Relaxed structures from a DFT study of C on Zr's site in ZrO2 (Pca21)

They can include metastable forms and reference structures, such as a clean host or a free molecule. Learned potentials proposed many of the starting structures, and made any amorphous part.

A periodic cell (CO128Zr63, charge +4), relaxed in r2SCAN:
192
Lattice="0 10.1442 10.1948 0 10.1442 -10.1948 -10.5722 10.1442 0" pbc="T T T"
O -1.147 10.621 -9.196
O -3.908 15.028 -8.909
O -6.538 15.391 -8.944
O -9.11 20.087 -8.893
O -7.232 18.079 -8.362
O -1.894 13.062 -8.273
Zr -0.061 8.988 -7.719
Zr -5.498 14.046 -7.662
Zr -8.107 16.389 -7.672
Zr -2.888 11.385 -7.628
O -1.409 10.35 -6.526
O -4.093 15.035 -6.373
O -6.733 15.398 -6.387
O -9.308 20.069 -6.361
O -8.764 22.564 -6.075
O -0.685 7.994 -5.861
O -6.022 13.014 -5.879
O -3.397 12.337 -5.84
O -8.643 17.374 -5.816
O -3.381 17.423 -5.828
O -6.012 18.096 -5.814
O -0.788 13.111 -5.656
Zr -2.481 8.952 -5.17
Zr -10.49 21.445 -5.164
Zr -5.162 11.325 -5.122
Zr -7.793 14.008 -5.139
Zr -2.546 14.032 -5.06
Zr -10.433 16.42 -5.139
Zr -5.152 16.401 -5.115
Zr -7.798 19.072 -5.1
O -3.88 9.938 -3.858
O -6.522 10.286 -3.875
O -1.261 10.337 -3.903
O -9.192 20.114 -3.855
O -3.9 20.1 -3.855
O -1.214 5.261 -3.825
O -9.17 15.006 -3.816
O -3.921 15.028 -3.816
O -6.545 15.41 -3.84
O -1.252 15.402 -3.8
O -6.533 20.461 -3.845
O -9.146 25.22 -3.779
O -7.182 12.981 -3.385
O -9.859 22.497 -3.381
O -7.233 23.14 -3.359
O -1.945 7.924 -3.338
O -4.598 12.322 -3.308
O -9.863 17.388 -3.277
O -4.593 17.397 -3.274
O -7.252 18.086 -3.256
O -1.996 13.031 -3.229
O -1.941 18.098 -3.244
Zr -0.121 3.882 -2.668
Zr -8.029 11.207 -2.666
Zr -5.491 14.043 -2.652
Zr -5.439 8.904 -2.604
Zr -0.189 8.951 -2.614
Zr -2.836 11.306 -2.582
Zr -0.188 13.998 -2.557
Zr -8.11 16.397 -2.56
Zr -2.815 16.391 -2.576
Zr -5.471 19.095 -2.575
Zr -8.116 21.459 -2.578
Zr -2.79 6.218 -2.539
O -4.001 9.849 -1.302
O -6.589 10.266 -1.339
O -1.422 10.298 -1.312
O -4.142 14.958 -1.269
O -6.725 15.353 -1.278
O -1.466 15.404 -1.261
O -9.366 20.042 -1.3
O -4.035 20.074 -1.303
O -6.721 20.454 -1.298
O -9.405 25.159 -1.266
O -1.425 4.966 -1.248
O -9.41 14.895 -1.216
O -6.025 7.894 -0.789
O -0.748 7.852 -0.818
O -3.501 12.338 -0.769
O -7.75 12.417 -0.838
O -6.312 12.815 -0.793
O -0.778 12.987 -0.751
O -8.683 22.468 -0.788
O -3.3 22.475 -0.759
O -6.019 23.126 -0.775
O -3.329 7.18 -0.708
O -8.642 17.297 -0.679
O -3.368 17.332 -0.727
O -6.006 18.077 -0.739
O -0.728 18.177 -0.699
O -8.667 27.524 -0.704
O -0.52 2.252 -0.309
C -0.949 1.086 -0.143
Zr -7.804 8.981 -0.065
Zr -5.172 6.239 -0.035
Zr -2.46 8.91 -0.032
Zr -5.05 11.149 -0.027
Zr -2.52 14.017 -0.016
Zr -10.465 16.371 0.002
Zr -5.149 16.371 -0.024
Zr -2.561 18.976 0.001
Zr -7.782 19.079 -0.031
Zr -10.425 21.448 -0.032
Zr -5.136 21.448 -0.04
Zr -7.811 24.152 -0.015
Zr -10.441 26.532 -0.017
Zr -2.606 3.884 0.095
Zr -7.833 14.235 0.131
O -3.858 9.918 1.25
O -6.474 10.255 1.228
O -9.155 20.088 1.242
O -6.494 20.456 1.238
O -1.308 5.298 1.285
O -1.231 10.316 1.257
O -3.899 15.023 1.272
O -6.544 15.412 1.295
O -1.261 15.415 1.271
O -3.827 20.139 1.255
O -9.188 25.169 1.258
O -9.265 14.99 1.375
O -4.56 22.537 1.736
O -4.599 7.236 1.801
O -1.949 7.959 1.818
O -4.619 12.307 1.777
O -7.285 13.005 1.783
O -1.969 13.019 1.809
O -9.902 17.398 1.805
O -4.548 17.441 1.752
O -7.239 18.1 1.829
O -1.926 18.207 1.818
O -9.884 22.479 1.781
O -7.238 23.153 1.788
O -9.897 27.534 1.834
Zr -7.953 11.168 2.448
Zr -2.855 6.296 2.545
Zr -0.178 8.972 2.54
Zr -2.821 11.318 2.539
Zr -0.181 14.025 2.53
Zr -2.817 16.401 2.517
Zr -5.451 19.103 2.52
Zr -8.12 21.462 2.513
Zr -5.449 8.894 2.554
Zr -5.474 13.978 2.557
Zr -8.143 16.462 2.594
Zr -0.301 4.039 2.698
O -9.664 12.362 2.945
O -4.082 9.958 3.801
O -6.706 10.307 3.814
O -1.443 10.343 3.844
O -4.09 15.029 3.807
O -6.724 15.427 3.828
O -1.453 15.415 3.814
O -9.374 20.108 3.783
O -4.082 20.115 3.797
O -6.722 20.475 3.784
O -9.389 25.166 3.816
O -1.456 5.309 3.855
O -9.382 15.065 3.907
O -3.402 12.352 4.345
O -6.099 12.992 4.335
O -3.36 17.412 4.325
O -5.99 18.088 4.338
O -8.676 22.464 4.343
O -0.723 7.967 4.379
O -0.724 13.029 4.378
O -8.674 17.419 4.367
Zr -7.765 19.101 5.033
Zr -2.481 8.951 5.116
Zr -5.149 11.307 5.062
Zr -2.492 14.038 5.067
Zr -7.754 14.164 5.132
Zr -5.104 16.407 5.081
Zr -10.43 21.459 5.086
Zr -10.444 16.444 5.166
O -9.169 20.073 6.279
O -1.233 10.325 6.445
O -3.848 14.999 6.378
O -6.505 15.397 6.357
O -4.579 12.336 6.886
O -1.884 13 6.915
O -4.545 17.343 6.921
O -7.213 18.07 6.866
O -9.872 17.436 6.956
O -9.806 22.449 6.964
Zr -2.876 11.36 7.559
Zr -5.472 14.023 7.636
Zr -0.073 8.992 7.682
Zr -8.094 16.422 7.682
O -9.165 20.058 8.807
O -4.107 14.996 8.932
O -6.746 15.353 8.904
O -1.386 10.504 9.026

A periodic cell (CO128Zr63, charge -2), relaxed in r2SCAN:
192
Lattice="0 10.1442 10.1948 0 10.1442 -10.1948 -10.5722 10.1442 0" pbc="T T T"
O -1.365 10.323 -8.902
O -3.882 15.043 -8.908
O -6.502 15.409 -8.91
O -9.084 20.056 -8.84
O -7.183 18.079 -8.359
O -1.988 13.089 -8.291
Zr -0.152 9.095 -7.742
Zr -2.781 11.298 -7.704
Zr -5.458 14.037 -7.642
Zr -8.096 16.425 -7.644
O -9.979 22.207 -7.407
O -1.403 10.357 -6.373
O -4.072 15.039 -6.371
O -6.714 15.398 -6.359
O -9.285 19.982 -6.317
O -0.712 7.974 -5.837
O -3.347 12.326 -5.782
O -5.998 13.037 -5.794
O -8.596 17.362 -5.765
O -3.346 17.403 -5.819
O -5.986 18.105 -5.814
O -0.715 13.148 -5.58
O -8.429 22.35 -5.463
Zr -10.349 21.536 -5.194
Zr -2.453 8.989 -5.121
Zr -5.099 11.335 -5.119
Zr -7.773 14.033 -5.09
Zr -2.497 14.046 -5.091
Zr -5.127 16.406 -5.098
Zr -10.411 16.451 -5.132
Zr -7.768 19.117 -5.094
O -1.216 5.292 -3.842
O -3.878 9.967 -3.836
O -6.539 10.346 -3.837
O -1.226 10.377 -3.85
O -9.159 15.036 -3.821
O -3.891 15.045 -3.805
O -6.521 15.405 -3.814
O -1.244 15.435 -3.814
O -9.167 20.094 -3.803
O -3.86 20.105 -3.826
O -6.506 20.494 -3.821
O -9.16 25.189 -3.8
O -1.939 7.978 -3.278
O -4.619 12.331 -3.254
O -9.877 17.413 -3.266
O -4.598 17.423 -3.268
O -1.938 18.089 -3.311
O -7.264 13.046 -3.195
O -2.011 13.09 -3.174
O -7.232 18.114 -3.24
O -9.913 22.469 -3.186
O -7.23 23.246 -3.155
Zr -0.134 3.927 -2.642
Zr -5.455 8.973 -2.559
Zr -0.167 9.006 -2.59
Zr -8.121 11.231 -2.624
Zr -2.811 11.342 -2.566
Zr -8.105 16.423 -2.553
Zr -2.812 16.426 -2.551
Zr -8.123 21.506 -2.587
Zr -2.794 6.274 -2.541
Zr -5.478 14.039 -2.545
Zr -0.19 14.044 -2.549
Zr -5.454 19.13 -2.546
O -1.56 20.339 -1.401
O -1.425 5.187 -1.296
O -4.06 9.957 -1.281
O -1.429 10.346 -1.287
O -6.686 10.431 -1.278
O -9.349 15.023 -1.267
O -4.09 15.018 -1.251
O -1.446 15.423 -1.258
O -6.69 15.466 -1.261
O -9.369 20.11 -1.273
O -4.132 20.16 -1.281
O -6.747 20.505 -1.284
O -9.373 25.18 -1.258
O -0.617 2.853 -0.674
O -3.346 7.267 -0.721
O -0.719 7.945 -0.744
O -5.994 8.002 -0.739
O -3.388 12.348 -0.709
O -6.11 13.024 -0.675
O -0.721 13.046 -0.69
O -8.64 17.409 -0.721
O -3.364 17.427 -0.733
O -5.996 18.139 -0.698
O -0.692 18.101 -0.711
O -8.631 22.482 -0.689
O -3.309 22.499 -0.707
O -5.972 23.218 -0.686
O -8.62 27.537 -0.682
O -9.091 12.539 -0.214
Zr -2.538 3.926 0.043
Zr -5.156 6.301 0.002
Zr -7.824 9.044 -0.009
Zr -2.478 8.972 -0.018
Zr -5.124 11.322 -0.007
Zr -2.491 14.049 0.001
Zr -10.426 16.409 0.005
Zr -5.09 16.445 -0.005
Zr -7.782 19.125 -0.021
Zr -2.458 19.174 0.003
Zr -10.41 21.491 -0.015
Zr -5.15 21.493 -0.007
Zr -7.773 24.201 -0.011
Zr -10.409 26.569 0.028
Zr -7.694 14.158 0.077
C -10.27 12.93 0.235
O -1.244 5.289 1.238
O -3.861 9.97 1.262
O -6.489 10.332 1.263
O -1.226 10.343 1.258
O -3.857 15.045 1.294
O -9.127 15.087 1.312
O -6.494 15.42 1.293
O -1.213 15.39 1.284
O -9.16 20.111 1.26
O -3.942 20.09 1.253
O -6.538 20.5 1.262
O -9.142 25.171 1.293
O -4.561 7.275 1.817
O -1.941 7.971 1.813
O -4.604 12.338 1.846
O -1.95 13.031 1.844
O -9.868 17.426 1.816
O -4.583 17.408 1.844
O -7.234 18.114 1.833
O -1.901 18.063 1.803
O -9.878 22.473 1.845
O -4.587 22.485 1.827
O -7.23 23.185 1.838
O -7.284 13.065 1.921
O -9.862 27.557 1.86
Zr -0.134 3.765 2.523
Zr -2.782 6.255 2.546
Zr -5.449 8.964 2.537
Zr -0.17 8.97 2.525
Zr -2.811 11.331 2.542
Zr -0.161 14.043 2.548
Zr -5.456 19.124 2.519
Zr -8.096 21.479 2.527
Zr -8.11 11.281 2.592
Zr -5.445 14.034 2.584
Zr -8.096 16.418 2.585
Zr -2.786 16.425 2.55
O -1.407 5.263 3.802
O -4.053 9.961 3.82
O -6.675 10.334 3.819
O -1.412 10.341 3.802
O -9.325 14.983 3.847
O -4.06 15.029 3.849
O -6.687 15.432 3.838
O -1.426 15.406 3.824
O -9.344 20.101 3.788
O -4.047 20.098 3.802
O -6.697 20.488 3.808
O -9.361 25.165 3.836
O -0.702 7.949 4.344
O -3.329 12.333 4.386
O -0.702 13.049 4.397
O -5.941 13.072 4.425
O -8.648 17.4 4.381
O -3.347 17.415 4.387
O -5.99 18.111 4.371
O -8.625 22.476 4.374
Zr -2.461 8.955 5.095
Zr -5.113 11.33 5.096
Zr -7.751 14.048 5.141
Zr -2.482 14.044 5.099
Zr -10.425 16.378 5.096
Zr -5.113 16.415 5.101
Zr -7.759 19.102 5.06
Zr -10.414 21.469 5.06
O -1.205 10.357 6.333
O -9.159 20.117 6.284
O -3.845 15.05 6.393
O -6.499 15.428 6.384
O -4.585 12.356 6.927
O -9.876 17.428 6.931
O -4.578 17.42 6.939
O -7.224 18.12 6.905
O -9.839 22.486 6.919
O -1.908 13.053 6.955
Zr -2.792 11.321 7.64
Zr -0.154 9.029 7.711
Zr -5.443 14.055 7.659
Zr -8.126 16.439 7.662
O -9.181 20.03 8.802
O -4.08 15.062 8.946
O -6.717 15.439 8.934

A periodic cell (CO128Zr63, charge -1, atomic moments summing to 0.7 μB), relaxed in r2SCAN:
192
Lattice="0 10.1442 10.1948 0 10.1442 -10.1948 -10.5722 10.1442 0" pbc="T T T"
O -1.345 10.284 -8.868
O -3.842 15.03 -8.921
O -6.487 15.382 -8.923
O -9.088 20.019 -8.836
O -7.184 18.064 -8.352
O -1.922 13.065 -8.315
Zr -0.168 9.026 -7.732
Zr -2.773 11.288 -7.698
Zr -8.096 16.404 -7.656
Zr -5.446 14.022 -7.644
O -4.076 15.03 -6.372
O -6.718 15.394 -6.366
O -9.367 20.128 -6.358
O -1.408 10.352 -6.347
O -8.731 22.556 -6.002
O -0.705 7.966 -5.83
O -3.353 12.325 -5.814
O -5.994 13.017 -5.82
O -0.721 13.027 -5.846
O -8.628 17.402 -5.81
O -3.366 17.416 -5.84
O -5.99 18.106 -5.807
Zr -2.466 8.949 -5.114
Zr -5.104 11.319 -5.111
Zr -7.764 14.015 -5.092
Zr -2.499 14.02 -5.097
Zr -10.418 16.423 -5.124
Zr -5.13 16.395 -5.099
Zr -7.773 19.104 -5.11
Zr -10.421 21.468 -5.105
O -1.205 5.274 -3.813
O -3.861 9.949 -3.829
O -6.515 10.327 -3.824
O -1.216 10.321 -3.814
O -9.15 15.024 -3.819
O -3.861 15.031 -3.819
O -6.51 15.395 -3.819
O -1.212 15.375 -3.813
O -9.142 20.114 -3.828
O -3.857 20.082 -3.825
O -6.499 20.474 -3.831
O -9.133 25.184 -3.801
O -1.911 18.044 -3.352
O -1.938 7.942 -3.271
O -4.576 12.326 -3.275
O -1.929 13.006 -3.285
O -9.858 17.406 -3.285
O -4.589 17.399 -3.273
O -7.228 18.108 -3.271
O -9.845 22.498 -3.315
O -7.222 23.153 -3.312
O -7.236 13.012 -3.246
Zr -0.111 3.904 -2.6
Zr -0.165 8.949 -2.562
Zr -5.45 8.957 -2.554
Zr -8.135 11.24 -2.557
Zr -2.806 11.32 -2.559
Zr -8.08 16.403 -2.558
Zr -5.443 19.105 -2.553
Zr -8.089 21.473 -2.557
Zr -2.791 6.232 -2.529
Zr -5.469 14.014 -2.545
Zr -0.159 14.035 -2.55
Zr -2.801 16.409 -2.547
O -1.553 20.319 -1.388
O -4.055 9.941 -1.278
O -1.426 10.316 -1.277
O -6.668 10.379 -1.268
O -9.328 15.036 -1.277
O -4.069 15.009 -1.264
O -6.688 15.445 -1.272
O -1.433 15.391 -1.267
O -9.37 20.099 -1.283
O -4.127 20.147 -1.279
O -6.738 20.471 -1.281
O -9.362 25.152 -1.259
O -1.413 5.144 -1.249
O -5.99 23.157 -0.753
O -3.339 7.238 -0.716
O -0.723 7.92 -0.749
O -5.994 7.954 -0.747
O -3.358 12.328 -0.729
O -6.031 13.023 -0.731
O -0.721 13.008 -0.742
O -8.643 17.41 -0.735
O -3.362 17.419 -0.747
O -5.997 18.111 -0.714
O -0.696 18.067 -0.718
O -8.641 22.478 -0.737
O -3.261 22.476 -0.705
O -8.595 27.474 -0.655
O -0.348 2.868 -0.558
O -8.735 12.254 -0.588
Zr -5.14 6.258 -0.016
Zr -7.812 8.991 -0.017
Zr -2.49 8.958 -0.014
Zr -5.126 11.329 -0.022
Zr -2.483 14.032 -0.001
Zr -7.742 14.104 0.044
Zr -10.395 16.402 0.002
Zr -5.1 16.411 -0.014
Zr -7.773 19.106 -0.015
Zr -2.454 19.142 0.01
Zr -10.415 21.472 -0.015
Zr -5.134 21.474 -0.005
Zr -7.768 24.179 -0.009
Zr -10.404 26.544 0.02
Zr -2.486 3.867 0.077
C -9.816 12.692 0.091
O -1.204 5.286 1.305
O -3.862 9.953 1.269
O -6.49 10.319 1.267
O -1.225 10.331 1.257
O -3.86 15.021 1.284
O -9.148 15.095 1.338
O -6.501 15.416 1.289
O -1.208 15.366 1.282
O -9.15 20.112 1.254
O -3.92 20.078 1.259
O -6.517 20.488 1.262
O -9.135 25.144 1.292
O -9.849 12.481 1.421
O -4.568 7.256 1.81
O -1.938 7.963 1.812
O -4.583 12.334 1.823
O -7.219 13.012 1.809
O -1.932 13.01 1.828
O -9.856 17.449 1.796
O -4.582 17.394 1.832
O -1.909 18.03 1.805
O -7.225 18.119 1.825
O -9.867 22.472 1.819
O -4.549 22.494 1.797
O -7.206 23.158 1.809
O -9.867 27.528 1.848
Zr -5.451 8.943 2.538
Zr -0.164 8.979 2.525
Zr -8.081 11.265 2.493
Zr -2.816 11.326 2.537
Zr -2.8 16.393 2.547
Zr -5.44 19.107 2.524
Zr -8.09 21.469 2.526
Zr -0.185 3.954 2.605
Zr -2.808 6.277 2.552
Zr -5.459 14.023 2.551
Zr -0.155 14.026 2.556
Zr -8.094 16.438 2.577
O -1.441 5.268 3.841
O -4.076 9.966 3.82
O -6.731 10.332 3.806
O -1.423 10.342 3.806
O -4.087 15.012 3.847
O -6.735 15.391 3.834
O -1.438 15.392 3.836
O -9.346 20.106 3.79
O -4.045 20.09 3.809
O -6.694 20.479 3.812
O -9.362 25.174 3.837
O -9.392 15.086 3.87
O -0.711 7.959 4.33
O -8.635 22.483 4.347
O -3.346 12.335 4.381
O -6.022 13.009 4.37
O -0.704 13.035 4.398
O -8.649 17.43 4.385
O -3.348 17.394 4.38
O -5.99 18.089 4.359
Zr -2.468 8.96 5.092
Zr -5.119 11.33 5.095
Zr -7.794 14.03 5.083
Zr -2.477 14.025 5.114
Zr -5.123 16.4 5.105
Zr -7.752 19.114 5.078
Zr -10.406 21.462 5.071
Zr -10.43 16.451 5.157
O -1.212 10.343 6.338
O -9.152 20.123 6.301
O -3.844 15.027 6.389
O -6.496 15.394 6.373
O -4.569 12.341 6.906
O -4.565 17.395 6.936
O -7.209 18.09 6.9
O -9.839 22.476 6.923
O -1.895 13.034 6.98
O -9.858 17.414 6.958
Zr -2.784 11.3 7.639
Zr -5.442 14.033 7.632
Zr -0.159 9.015 7.717
Zr -8.094 16.416 7.666
O -9.167 19.906 8.792
O -4.078 15.023 8.934
O -6.71 15.385 8.918

A periodic cell (CO128Zr63, charge +1, atomic moments summing to 0.9 μB), relaxed in r2SCAN:
192
Lattice="0 10.1442 10.1948 0 10.1442 -10.1948 -10.5722 10.1442 0" pbc="T T T"
O -1.309 10.221 -8.879
O -3.86 15.035 -8.909
O -6.494 15.394 -8.918
O -9.088 20.036 -8.813
O -1.934 13.043 -8.32
O -7.192 18.074 -8.349
Zr -0.062 8.958 -7.658
Zr -8.078 16.393 -7.657
Zr -2.834 11.342 -7.632
Zr -5.461 14.038 -7.633
O -1.41 10.355 -6.375
O -4.077 15.038 -6.363
O -6.717 15.4 -6.357
O -9.342 20.143 -6.333
O -8.737 22.577 -6.02
O -0.735 13.027 -5.854
O -0.685 7.976 -5.811
O -3.373 12.335 -5.813
O -6 13.027 -5.805
O -8.635 17.42 -5.827
O -3.36 17.416 -5.829
O -5.988 18.113 -5.805
Zr -2.463 8.968 -5.113
Zr -5.129 11.323 -5.093
Zr -7.767 14.014 -5.086
Zr -2.503 14.03 -5.093
Zr -10.406 16.418 -5.118
Zr -5.13 16.406 -5.092
Zr -7.765 19.107 -5.097
Zr -10.421 21.48 -5.1
O -1.198 5.277 -3.812
O -3.863 9.955 -3.826
O -6.525 10.333 -3.816
O -1.217 10.329 -3.822
O -9.154 15.029 -3.818
O -3.866 15.026 -3.817
O -6.511 15.397 -3.812
O -1.217 15.379 -3.821
O -9.144 20.114 -3.817
O -3.855 20.093 -3.821
O -6.497 20.476 -3.829
O -9.134 25.192 -3.806
O -1.933 7.943 -3.278
O -4.582 12.329 -3.266
O -1.93 13.008 -3.291
O -9.85 17.401 -3.27
O -4.581 17.401 -3.265
O -7.222 18.103 -3.269
O -1.911 18.06 -3.328
O -9.842 22.503 -3.323
O -7.218 23.155 -3.315
O -7.241 13.024 -3.22
Zr -0.105 3.914 -2.62
Zr -0.164 8.954 -2.562
Zr -8.117 11.235 -2.581
Zr -2.804 11.321 -2.554
Zr -5.456 14.023 -2.555
Zr -0.157 14.032 -2.551
Zr -8.084 16.412 -2.559
Zr -2.789 16.4 -2.567
Zr -5.444 19.111 -2.557
Zr -8.087 21.473 -2.551
Zr -2.785 6.242 -2.523
Zr -5.445 8.956 -2.549
O -1.536 20.356 -1.353
O -4.053 9.943 -1.272
O -1.423 10.314 -1.277
O -6.672 10.402 -1.262
O -9.307 14.986 -1.256
O -4.063 15.011 -1.262
O -1.424 15.394 -1.273
O -6.658 15.466 -1.268
O -9.365 20.091 -1.273
O -4.114 20.131 -1.276
O -6.728 20.475 -1.277
O -9.351 25.154 -1.271
O -1.397 5.106 -1.245
O -0.723 7.901 -0.755
O -3.345 17.404 -0.75
O -3.336 7.236 -0.711
O -5.994 7.969 -0.741
O -3.371 12.341 -0.732
O -6.064 13.031 -0.717
O -0.722 13.013 -0.739
O -8.63 17.385 -0.719
O -5.986 18.119 -0.712
O -0.706 18.071 -0.711
O -8.642 22.478 -0.736
O -3.273 22.481 -0.705
O -5.988 23.162 -0.748
O -8.605 27.497 -0.666
O -0.428 2.775 -0.53
O -8.836 12.356 -0.522
Zr -2.489 19.123 -0.053
Zr -5.144 6.268 -0.016
Zr -7.804 9 -0.014
Zr -2.483 8.958 -0.01
Zr -5.113 11.322 -0.014
Zr -2.483 14.04 0.001
Zr -7.645 14.17 0.043
Zr -10.392 16.391 0
Zr -5.079 16.428 -0.017
Zr -7.767 19.106 -0.009
Zr -10.412 21.474 -0.008
Zr -5.131 21.475 -0.005
Zr -7.766 24.176 -0.008
Zr -10.398 26.533 -0.007
Zr -2.533 3.884 0.077
C -9.969 12.524 0.108
O -1.216 5.273 1.301
O -3.859 9.962 1.269
O -6.484 10.325 1.275
O -1.222 10.332 1.263
O -9.144 15.027 1.315
O -3.857 15.041 1.292
O -6.494 15.427 1.285
O -1.226 15.424 1.287
O -9.145 20.107 1.263
O -3.876 20.117 1.27
O -6.507 20.485 1.267
O -9.143 25.148 1.282
O -9.943 12.423 1.401
O -4.571 7.264 1.813
O -1.935 7.964 1.815
O -4.581 12.343 1.823
O -7.228 13.025 1.799
O -1.931 13.032 1.828
O -9.864 17.418 1.801
O -4.55 17.427 1.813
O -7.219 18.11 1.832
O -1.907 18.17 1.85
O -9.87 22.477 1.827
O -4.569 22.506 1.809
O -7.214 23.168 1.82
O -9.868 27.507 1.851
Zr -5.446 8.948 2.544
Zr -0.161 8.976 2.528
Zr -8.046 11.275 2.516
Zr -2.806 11.332 2.539
Zr -0.158 14.041 2.549
Zr -5.441 19.118 2.53
Zr -8.095 21.475 2.535
Zr -0.203 3.983 2.625
Zr -2.818 6.291 2.555
Zr -5.443 14.025 2.57
Zr -8.105 16.436 2.579
Zr -2.805 16.418 2.556
O -1.44 5.266 3.832
O -4.069 9.974 3.823
O -6.721 10.341 3.813
O -1.419 10.347 3.813
O -4.071 15.047 3.837
O -6.735 15.396 3.831
O -1.431 15.413 3.837
O -9.352 20.107 3.796
O -4.066 20.107 3.825
O -6.7 20.484 3.818
O -9.354 25.175 3.836
O -9.397 15.096 3.861
O -0.71 7.961 4.336
O -3.348 12.354 4.374
O -6.016 13.015 4.365
O -0.7 13.049 4.399
O -8.645 17.433 4.377
O -3.344 17.418 4.373
O -5.986 18.096 4.359
O -8.634 22.477 4.367
Zr -2.465 8.966 5.098
Zr -5.111 11.334 5.101
Zr -7.79 14.038 5.087
Zr -2.47 14.037 5.113
Zr -5.122 16.413 5.114
Zr -7.755 19.114 5.073
Zr -10.412 21.467 5.072
Zr -10.423 16.46 5.161
O -9.151 20.122 6.307
O -1.208 10.346 6.357
O -3.838 15.037 6.39
O -6.493 15.4 6.373
O -4.561 12.346 6.911
O -4.559 17.399 6.941
O -7.203 18.098 6.9
O -9.838 22.476 6.936
O -1.882 13.039 6.977
O -9.855 17.426 6.959
Zr -2.782 11.314 7.637
Zr -5.442 14.035 7.634
Zr -0.145 9.025 7.728
Zr -8.086 16.419 7.661
O -9.172 19.971 8.82
O -4.077 15.025 8.939
O -6.706 15.395 8.922
